Relaxed structures: CoPt2NiSi4

Biaxial strain was applied to CoPt2NiSi4 in the (001) plane. Positive strain is tensile. Indices refer to the conventional cell of the ordered crystal (Pm). The atoms and the rest of the lattice relaxed, so that the only stress is the imposed one.

CoPt2NiSi4 (Pm), relaxed in PBE (VASP):
{"group": "Pm", "cell": {"a": 5.374, "b": 3.428, "c": 5.906, "beta": 90.15}, "sites": [["Co", "1b", 0.4962, 0.5, 0.7], ["Ni", "1b", 0.994, 0.5, 0.8005], ["Pt", "1a", 0.4987, 0, 0.3162], ["Pt", "1a", 0.9979, 0, 0.182], ["Si", "1a", 0.1917, 0, 0.6065], ["Si", "1a", 0.6749, 0, 0.8974], ["Si", "1b", 0.3265, 0.5, 0.0561], ["Si", "1b", 0.8201, 0.5, 0.4413]]}

CoPt2NiSi4 (Pm), +0.5% biaxial strain in the (001) plane, relaxed in PBE (VASP):
{"group": "Pm", "cell": {"a": 5.4, "b": 3.445, "c": 5.88, "beta": 90.16}, "sites": [["Co", "1b", 0.4966, 0.5, 0.6999], ["Ni", "1b", 0.9945, 0.5, 0.8006], ["Pt", "1a", 0.4986, 0, 0.3162], ["Pt", "1a", 0.9978, 0, 0.182], ["Si", "1a", 0.1918, 0, 0.607], ["Si", "1a", 0.6745, 0, 0.8971], ["Si", "1b", 0.3265, 0.5, 0.057], ["Si", "1b", 0.8197, 0.5, 0.4403]]}

CoPt2NiSi4 (Pm), +0.5% biaxial strain in the (001) plane, relaxed in PBEsol (SIESTA):
{"group": "Pm", "cell": {"a": 5.365, "b": 3.404, "c": 5.818, "beta": 90.11}, "sites": [["Co", "1b", 0.4946, 0.5, 0.6979], ["Ni", "1b", 0.9921, 0.5, 0.8029], ["Pt", "1a", 0.5, 0, 0.3175], ["Pt", "1a", 0.9994, 0, 0.1803], ["Si", "1a", 0.1908, 0, 0.6096], ["Si", "1a", 0.6749, 0, 0.8946], ["Si", "1b", 0.3271, 0.5, 0.0567], ["Si", "1b", 0.8211, 0.5, 0.4406]]}

CoPt2NiSi4 (Pm), +1% biaxial strain in the (001) plane, relaxed in PBE (VASP):
{"group": "Pm", "cell": {"a": 5.427, "b": 3.462, "c": 5.855, "beta": 90.16}, "sites": [["Co", "1b", 0.4971, 0.5, 0.6998], ["Ni", "1b", 0.9951, 0.5, 0.8006], ["Pt", "1a", 0.4985, 0, 0.3163], ["Pt", "1a", 0.9976, 0, 0.182], ["Si", "1a", 0.1918, 0, 0.6075], ["Si", "1a", 0.6742, 0, 0.8967], ["Si", "1b", 0.3265, 0.5, 0.0579], ["Si", "1b", 0.8193, 0.5, 0.4392]]}

CoPt2NiSi4 (Pm), +1% biaxial strain in the (001) plane, relaxed in PBEsol (SIESTA):
{"group": "Pm", "cell": {"a": 5.391, "b": 3.421, "c": 5.791, "beta": 90.12}, "sites": [["Co", "1b", 0.4951, 0.5, 0.6977], ["Ni", "1b", 0.9923, 0.5, 0.8031], ["Pt", "1a", 0.5, 0, 0.3175], ["Pt", "1a", 0.9994, 0, 0.1802], ["Si", "1a", 0.1909, 0, 0.6103], ["Si", "1a", 0.6746, 0, 0.8942], ["Si", "1b", 0.327, 0.5, 0.0575], ["Si", "1b", 0.8207, 0.5, 0.4395]]}

CoPt2NiSi4 (Pm), +1.5% biaxial strain in the (001) plane, relaxed in PBE (VASP):
{"group": "Pm", "cell": {"a": 5.454, "b": 3.479, "c": 5.829, "beta": 90.17}, "sites": [["Co", "1b", 0.4976, 0.5, 0.6996], ["Ni", "1b", 0.9957, 0.5, 0.8006], ["Pt", "1a", 0.4984, 0, 0.3164], ["Pt", "1a", 0.9974, 0, 0.182], ["Si", "1a", 0.1918, 0, 0.608], ["Si", "1a", 0.6738, 0, 0.8963], ["Si", "1b", 0.3265, 0.5, 0.0588], ["Si", "1b", 0.8189, 0.5, 0.4382]]}

CoPt2NiSi4 (Pm), +1.5% biaxial strain in the (001) plane, relaxed in r2SCAN (VASP):
{"group": "Pm", "cell": {"a": 5.399, "b": 3.47, "c": 5.786, "beta": 90.2}, "sites": [["Co", "1b", 0.4983, 0.5, 0.7002], ["Ni", "1b", 0.9971, 0.5, 0.7996], ["Pt", "1a", 0.4981, 0, 0.3163], ["Pt", "1a", 0.9971, 0, 0.1825], ["Si", "1a", 0.1909, 0, 0.6075], ["Si", "1a", 0.6724, 0, 0.8967], ["Si", "1b", 0.3271, 0.5, 0.0585], ["Si", "1b", 0.819, 0.5, 0.4386]]}

CoPt2NiSi4 (Pm), +1.5% biaxial strain in the (001) plane, relaxed in PBEsol (SIESTA):
{"group": "Pm", "cell": {"a": 5.418, "b": 3.437, "c": 5.765, "beta": 90.12}, "sites": [["Co", "1b", 0.4957, 0.5, 0.6976], ["Ni", "1b", 0.9926, 0.5, 0.8031], ["Pt", "1a", 0.4999, 0, 0.3176], ["Pt", "1a", 0.9993, 0, 0.1802], ["Si", "1a", 0.191, 0, 0.6109], ["Si", "1a", 0.6743, 0, 0.8937], ["Si", "1b", 0.3269, 0.5, 0.0584], ["Si", "1b", 0.8203, 0.5, 0.4384]]}

CoPt2NiSi4 (Pm), +1.5% biaxial strain in the (001) plane, other dimensions held, relaxed in PBE (VASP):
{"group": "Pm", "cell": {"a": 5.454, "b": 3.479, "c": 5.906, "beta": 90.15}, "sites": [["Co", "1b", 0.4982, 0.5, 0.7011], ["Ni", "1b", 0.9963, 0.5, 0.7991], ["Pt", "1a", 0.4974, 0, 0.316], ["Pt", "1a", 0.9963, 0, 0.1822], ["Si", "1a", 0.1932, 0, 0.607], ["Si", "1a", 0.675, 0, 0.8975], ["Si", "1b", 0.3255, 0.5, 0.0581], ["Si", "1b", 0.8182, 0.5, 0.439]]}

CoPt2NiSi4 (Pm), +1.5% biaxial strain in the (001) plane, other dimensions held, relaxed in PBEsol (SIESTA):
{"group": "Pm", "cell": {"a": 5.418, "b": 3.437, "c": 5.844, "beta": 90.11}, "sites": [["Co", "1b", 0.4963, 0.5, 0.6989], ["Ni", "1b", 0.9934, 0.5, 0.8015], ["Pt", "1a", 0.4988, 0, 0.3172], ["Pt", "1a", 0.9981, 0, 0.1807], ["Si", "1a", 0.1924, 0, 0.6098], ["Si", "1a", 0.6756, 0, 0.8949], ["Si", "1b", 0.3259, 0.5, 0.0577], ["Si", "1b", 0.8195, 0.5, 0.4393]]}
